Relaxed structures: InNaO

Biaxial strain was applied to InNaO in the (001) plane. Positive strain is tensile. Indices refer to the conventional cell of the ordered crystal (P4/mmm). The atoms and the rest of the lattice relaxed, so that the only stress is the imposed one.

InNaO (P4/mmm), -1.5% biaxial strain in the (001) plane, relaxed in PBE (VASP):
{"group": "P4/mmm", "cell": {"a": 3.365, "c": 4.524}, "sites": [["In", "1a", 0, 0, 0], ["Na", "1d", 0.5, 0.5, 0.5], ["O", "1b", 0, 0, 0.5]]}

InNaO (P4/mmm), -0.75% biaxial strain in the (001) plane, relaxed in PBE (VASP):
{"group": "P4/mmm", "cell": {"a": 3.391, "c": 4.517}, "sites": [["In", "1a", 0, 0, 0], ["Na", "1d", 0.5, 0.5, 0.5], ["O", "1b", 0, 0, 0.5]]}

InNaO (P4/mmm), +0.75% biaxial strain in the (001) plane, relaxed in PBE (VASP):
{"group": "P4/mmm", "cell": {"a": 3.442, "c": 4.506}, "sites": [["In", "1a", 0, 0, 0], ["Na", "1d", 0.5, 0.5, 0.5], ["O", "1b", 0, 0, 0.5]]}

InNaO (P4/mmm), +1.5% biaxial strain in the (001) plane, relaxed in PBE (VASP):
{"group": "P4/mmm", "cell": {"a": 3.468, "c": 4.499}, "sites": [["In", "1a", 0, 0, 0], ["Na", "1d", 0.5, 0.5, 0.5], ["O", "1b", 0, 0, 0.5]]}

InNaO (P4/mmm), +1.5% biaxial strain in the (001) plane, other dimensions held, relaxed in PBE (VASP):
{"group": "P4/mmm", "cell": {"a": 3.468, "c": 4.512}, "sites": [["In", "1a", 0, 0, 0], ["Na", "1d", 0.5, 0.5, 0.5], ["O", "1b", 0, 0, 0.5]]}
